Relaxed structures: WMo3S2Te6

In WMo3S2Te6, one Mo atom in 6 (site 3 of 3) was replaced by Nb or Bi. All runs used one cell of 24 atoms, in which the atoms and the lattice relaxed.

WMo3S2Te6 (Pm), relaxed in r2SCAN+D3(BJ):
{"group": "Pm", "cell": {"a": 6.198, "b": 3.394, "c": 13.611, "beta": 94.29}, "sites": [["Mo", "1a", 0.6845, 0, 0.5055], ["Mo", "1b", 0.3249, 0.5, 0.5191], ["Mo", "1b", 0.8108, 0.5, 0.9713], ["S", "1a", 0.8953, 0, 0.8553], ["S", "1b", 0.3938, 0.5, 0.8947], ["Te", "1a", 0.057, 0, 0.4018], ["Te", "1a", 0.4493, 0, 0.6655], ["Te", "1a", 0.5874, 0, 0.0941], ["Te", "1b", 0.0993, 0.5, 0.1285], ["Te", "1b", 0.5598, 0.5, 0.3593], ["Te", "1b", 0.9522, 0.5, 0.6225], ["W", "1a", 0.1857, 0, 0.9824]]}

WMo3S2Te6 (Pm), relaxed in rVV10:
{"group": "Pm", "cell": {"a": 6.3, "b": 3.449, "c": 13.696, "beta": 94.05}, "sites": [["Mo", "1a", 0.3253, 0, 0.5193], ["Mo", "1a", 0.8114, 0, 0.9709], ["Mo", "1b", 0.6833, 0.5, 0.5052], ["S", "1a", 0.3948, 0, 0.8941], ["S", "1b", 0.8969, 0.5, 0.8541], ["Te", "1a", 0.0977, 0, 0.1301], ["Te", "1a", 0.5599, 0, 0.3572], ["Te", "1a", 0.9503, 0, 0.6235], ["Te", "1b", 0.0581, 0.5, 0.4006], ["Te", "1b", 0.4484, 0.5, 0.6674], ["Te", "1b", 0.5877, 0.5, 0.0953], ["W", "1b", 0.1862, 0.5, 0.9821]]}

WMo3S2Te6 (Pm), relaxed in HSE06+D3(BJ):
{"group": "Pm", "cell": {"a": 6.095, "b": 3.323, "c": 12.948, "beta": 95.37}, "sites": [["Mo", "1a", 0.3228, 0, 0.5175], ["Mo", "1a", 0.8108, 0, 0.971], ["Mo", "1b", 0.6827, 0.5, 0.5044], ["S", "1a", 0.3959, 0, 0.8918], ["S", "1b", 0.8941, 0.5, 0.8493], ["Te", "1a", 0.1032, 0, 0.1376], ["Te", "1a", 0.5523, 0, 0.3512], ["Te", "1a", 0.9572, 0, 0.6261], ["Te", "1b", 0.0483, 0.5, 0.3957], ["Te", "1b", 0.4531, 0.5, 0.6709], ["Te", "1b", 0.5931, 0.5, 0.0999], ["W", "1b", 0.1864, 0.5, 0.9845]]}

Nb substituting for Mo (site 3 of 3) in WMo3S2Te6 (Pm), 1 in 6, relaxed in r2SCAN+D3(BJ):
24
Lattice="0 -6.8346 0 6.225 -3.4173 0.0612 -0.8072 3.4173 13.4805" pbc="T T T"
W 5.028 -8.535 0.302
W 5.028 -5.134 0.302
Mo 1.128 -3.417 0.409
Nb 1.143 -6.835 0.461
S 3.622 -3.417 1.44
S 3.676 -6.835 1.481
S 0.46 -5.086 2.002
S 0.46 -1.748 2.002
Te 3.223 -5.126 4.517
Te 3.223 -1.709 4.517
Te 0.056 -3.417 5.094
Te 0.054 0 5.09
Mo 3.831 -6.835 6.501
Mo 3.831 -3.417 6.502
Mo 1.587 -5.124 6.673
Mo 1.587 -1.71 6.673
Te 5.365 -5.126 8.096
Te 5.365 -1.708 8.096
Te 2.193 -3.417 8.659
Te 2.19 0 8.656
Te 4.917 -6.835 11.801
Te 4.928 -3.417 11.812
Te 1.866 -5.145 12.228
Te 1.866 -1.69 12.228

Nb substituting for Mo (site 3 of 3) in WMo3S2Te6 (Pm), 1 in 6, relaxed in rVV10:
24
Lattice="0 -6.9437 0 6.3204 -3.4719 0.0956 -0.7462 3.4719 13.5968" pbc="T T T"
W 5.116 -8.67 0.327
W 5.116 -5.218 0.327
Mo 1.152 -3.472 0.417
Nb 1.168 -6.944 0.47
S 3.733 -6.944 1.512
S 3.683 -3.472 1.474
S 0.472 -5.169 2.028
S 0.472 -1.775 2.028
Te 3.306 -5.208 4.558
Te 3.306 -1.736 4.558
Te 0.096 -3.472 5.132
Te 0.094 0 5.13
Mo 3.912 -6.944 6.583
Mo 3.912 -3.472 6.584
Mo 1.643 -5.206 6.753
Mo 1.643 -1.738 6.753
Te 5.462 -5.208 8.218
Te 5.462 -1.735 8.218
Te 2.247 -3.472 8.78
Te 2.244 0 8.775
Te 5.088 -6.944 11.911
Te 5.098 -3.472 11.919
Te 1.979 -5.226 12.33
Te 1.979 -1.718 12.33

Nb substituting for Mo (site 3 of 3) in WMo3S2Te6 (Pm), 1 in 6, relaxed in HSE06+D3(BJ):
24
Lattice="0 -6.6759 0 6.1271 -3.338 -0.036 -0.9986 3.338 12.8214" pbc="T T T"
W 4.945 -8.342 0.179
W 4.945 -5.01 0.179
Nb 1.119 -6.676 0.413
Mo 1.104 -3.338 0.371
S 3.544 -3.338 1.35
S 3.604 -6.676 1.395
S 0.447 -4.971 1.971
S 0.447 -1.705 1.971
Te 3.054 -5.007 4.172
Te 3.054 -1.669 4.172
Te -0.069 -3.338 4.798
Te -0.072 0 4.792
Mo 3.681 -6.676 6.141
Mo 3.682 -3.338 6.143
Mo 1.472 -5.005 6.335
Mo 1.472 -1.671 6.335
Te 5.227 -5.008 7.693
Te 5.227 -1.668 7.693
Te 2.096 -3.338 8.305
Te 2.092 0 8.299
Te 4.623 -6.676 11.013
Te 4.635 -3.338 11.03
Te 1.605 -5.026 11.516
Te 1.605 -1.65 11.516

Bi substituting for Mo (site 3 of 3) in WMo3S2Te6 (Pm), 1 in 6, relaxed in r2SCAN+D3(BJ):
24
Lattice="0 -7.0678 0 6.3566 -3.5339 -0.1661 -1.3102 3.5339 13.3651" pbc="T T T"
W 5.032 -8.501 0.093
W 5.032 -5.634 0.093
Mo 1.19 -3.534 0.256
Bi 1.523 -7.068 0.555
S 3.792 -3.534 1.191
S 3.984 -7.068 1.647
S 0.384 -5.086 1.888
S 0.384 -1.982 1.888
Te 2.981 -5.286 4.39
Te 2.981 -1.782 4.39
Te -0.253 -3.534 5.059
Te -0.251 0 5.062
Mo 3.641 -7.068 6.298
Mo 3.652 -3.534 6.312
Mo 1.363 -5.3 6.551
Mo 1.363 -1.768 6.551
Te 5.26 -5.308 7.799
Te 5.26 -1.759 7.799
Te 2.033 -3.534 8.471
Te 2.036 0 8.47
Te 4.573 -3.534 11.387
Te 4.42 0 11.727
Te 1.399 -1.717 11.891
Te 1.399 1.717 11.891

Bi substituting for Mo (site 3 of 3) in WMo3S2Te6 (Pm), 1 in 6, relaxed in rVV10:
24
Lattice="0 -7.1862 0 6.4535 -3.5931 -0.1437 -1.2811 3.5931 13.446" pbc="T T T"
W 5.125 -8.642 0.112
W 5.125 -5.73 0.112
Mo 1.218 -3.593 0.265
Bi 1.504 -7.186 0.574
S 3.859 -3.593 1.216
S 4.035 -7.186 1.663
S 0.381 -5.151 1.937
S 0.381 -2.035 1.937
Te 3.059 -5.373 4.405
Te 3.059 -1.813 4.405
Te -0.225 -3.593 5.08
Te -0.22 0 5.08
Mo 3.712 -7.186 6.35
Mo 3.726 -3.593 6.368
Mo 1.413 -5.385 6.604
Mo 1.413 -1.801 6.604
Te 5.354 -5.399 7.886
Te 5.354 -1.787 7.886
Te 2.082 -3.593 8.564
Te 2.08 0 8.559
Te 4.717 -3.593 11.448
Te 4.523 0 11.773
Te 1.477 -5.428 11.954
Te 1.477 -1.758 11.954

Bi substituting for Mo (site 3 of 3) in WMo3S2Te6 (Pm), 1 in 6, relaxed in HSE06+D3(BJ):
24
Lattice="0 -6.9111 0 6.2345 -3.4556 -0.1881 -1.3486 3.4556 12.707" pbc="T T T"
W 4.933 -8.322 0.017
W 4.933 -5.5 0.017
Mo 1.19 -3.456 0.214
Bi 1.426 -6.911 0.59
S 3.715 -3.456 1.11
S 3.899 -6.911 1.573
S 0.353 -4.947 1.883
S 0.353 -1.964 1.883
Te 2.904 -5.163 4.091
Te 2.904 -1.748 4.091
Te -0.286 -3.456 4.778
Te -0.283 0 4.766
Mo 3.55 -6.911 5.99
Mo 3.568 -3.456 6.011
Mo 1.318 -5.184 6.239
Mo 1.318 -1.728 6.239
Te 5.161 -5.196 7.473
Te 5.161 -1.715 7.473
Te 1.979 -3.456 8.147
Te 1.978 0 8.154
Te 4.447 -3.456 10.669
Te 4.264 0 10.984
Te 1.273 -5.201 11.211
Te 1.273 -1.71 11.211
